Relaxed structures: Si2CGe

Films of Si2CGe with (010) faces were cut to different thicknesses. Each has the bulk's composition, and bare surfaces. Indices refer to the conventional cell of the ordered crystal (C2/m). The in-plane lattice was held at the bulk's, and all atoms relaxed.

Si2CGe (C2/m), relaxed in PBEsol (GPAW):
{"group": "C2/m", "cell": {"a": 11.628, "b": 3.505, "c": 6.299, "beta": 99.94}, "sites": [["C", "4i", 0.0276, 0, 0.3991], ["Ge", "4i", 0.0217, 0.5, 0.795], ["Si", "4i", 0.1933, 0, 0.4218], ["Si", "4i", 0.2304, 0.5, 0.8858]]}

The (010) surface of Si2CGe (C2/m), 3.5 Å film, relaxed in PBEsol (GPAW):
16
Lattice="6.2984 -0.0004 0 -2.0061 11.4529 0 0 0 14.7519" pbc="T T F"
Si 5.354 3.026 6.02
Si -1.062 8.426 6.02
Si 3.34 3.692 7.042
Si 0.953 7.761 7.042
C 2.788 5.467 7.187
C 1.504 5.986 7.187
Ge 5.393 0.868 7.305
Ge -1.1 10.585 7.305
Ge -0.097 4.858 7.447
Ge 4.39 6.594 7.447
C 2.507 0.259 7.564
C 1.785 11.193 7.564
Si 1.956 2.035 7.71
Si 2.337 9.418 7.71
Si -0.059 2.7 8.732
Si 4.351 8.753 8.732

The (010) surface of Si2CGe (C2/m), 5.3 Å film, relaxed in PBEsol (GPAW):
24
Lattice="6.2984 -0.0004 0 -2.0061 11.4529 0 0 0 16.5037" pbc="T T F"
Si 5.342 2.925 6.004
Si -1.05 8.528 6.004
C 2.729 5.396 6.83
C 1.564 6.056 6.83
Ge 5.176 0.614 6.856
Ge -0.884 10.839 6.856
Si 3.333 3.636 7.007
Si 0.959 7.817 7.007
C 2.448 0.247 8.252
Si 2.048 2.101 8.252
Si -0.156 2.762 8.252
Ge 0.208 5.277 8.252
Ge 4.084 6.176 8.252
Si 4.448 8.691 8.252
Si 2.245 9.351 8.252
C 1.844 11.205 8.252
Si 3.333 3.636 9.497
Si 0.959 7.817 9.497
Ge 5.176 0.614 9.647
Ge -0.884 10.839 9.647
C 2.729 5.396 9.674
C 1.564 6.056 9.674
Si 5.342 2.925 10.499
Si -1.05 8.528 10.499

The (010) surface of Si2CGe (C2/m), 7.0 Å film, relaxed in PBEsol (GPAW):
32
Lattice="6.2984 -0.0004 0 -2.0061 11.4529 0 0 0 18.2556" pbc="T T F"
Si 5.409 2.851 5.988
C 2.481 5.199 5.996
C 1.812 6.253 5.996
Si -1.116 8.602 5.988
Si 3.479 3.919 6.847
Si 0.814 7.533 6.847
Ge 5.224 0.619 6.958
Ge -0.932 10.834 6.958
C 2.483 0.359 8.041
C 1.809 11.093 8.041
Si 2.279 2.32 8.124
Si 0.098 3.134 8.133
Si 4.194 8.319 8.133
Si 2.014 9.133 8.124
Ge 0.281 5.629 8.51
Ge 4.011 5.824 8.51
Ge 5.014 0.097 9.746
Ge -0.722 11.356 9.746
Si 5.197 2.593 10.123
Si 3.017 3.406 10.131
Si 1.276 8.046 10.131
Si -0.905 8.86 10.123
C 2.812 5.367 10.215
C 1.48 6.086 10.215
Ge 0.071 5.107 11.298
Ge 4.221 6.345 11.298
Si 1.817 1.807 11.408
Si 2.476 9.646 11.408
C 2.815 0.527 12.26
Si -0.113 2.875 12.267
Si 4.406 8.577 12.267
C 1.478 10.926 12.26

The (010) surface of Si2CGe (C2/m), 8.8 Å film, relaxed in PBEsol (GPAW):
40
Lattice="6.2984 -0.0004 0 -2.0061 11.4529 0 0 0 20.0074" pbc="T T F"
Si 5.251 2.812 5.857
Si -0.958 8.64 5.857
Si 3.306 3.608 6.892
C 2.71 5.343 6.947
C 1.583 6.11 6.947
Si 0.986 7.844 6.892
Ge 5.187 0.594 6.962
Ge -0.894 10.859 6.962
Si -0.049 2.949 8.01
Si 4.341 8.504 8.01
Si 2.115 2.16 8.2
Si 2.178 9.293 8.2
C 2.447 0.278 8.297
C 1.846 11.175 8.297
Ge 0.257 5.391 8.351
Ge 4.035 6.061 8.351
Ge 4.978 0.296 10.004
Si 5.1 2.67 10.004
Si 2.962 3.508 10.004
C 2.833 5.44 10.004
C 1.459 6.013 10.004
Si 1.331 7.944 10.004
Si -0.807 8.782 10.004
Ge -0.686 11.157 10.004
C 2.447 0.278 11.71
Ge 0.257 5.391 11.657
Ge 4.035 6.061 11.657
C 1.846 11.175 11.71
Si 2.115 2.16 11.808
Si 2.178 9.293 11.808
Si -0.049 2.949 11.998
Si 4.341 8.504 11.998
Ge 5.187 0.594 13.045
Ge -0.894 10.859 13.045
Si 3.306 3.608 13.116
C 2.71 5.343 13.06
C 1.583 6.11 13.06
Si 0.986 7.844 13.116
Si 5.251 2.812 14.151
Si -0.958 8.64 14.151
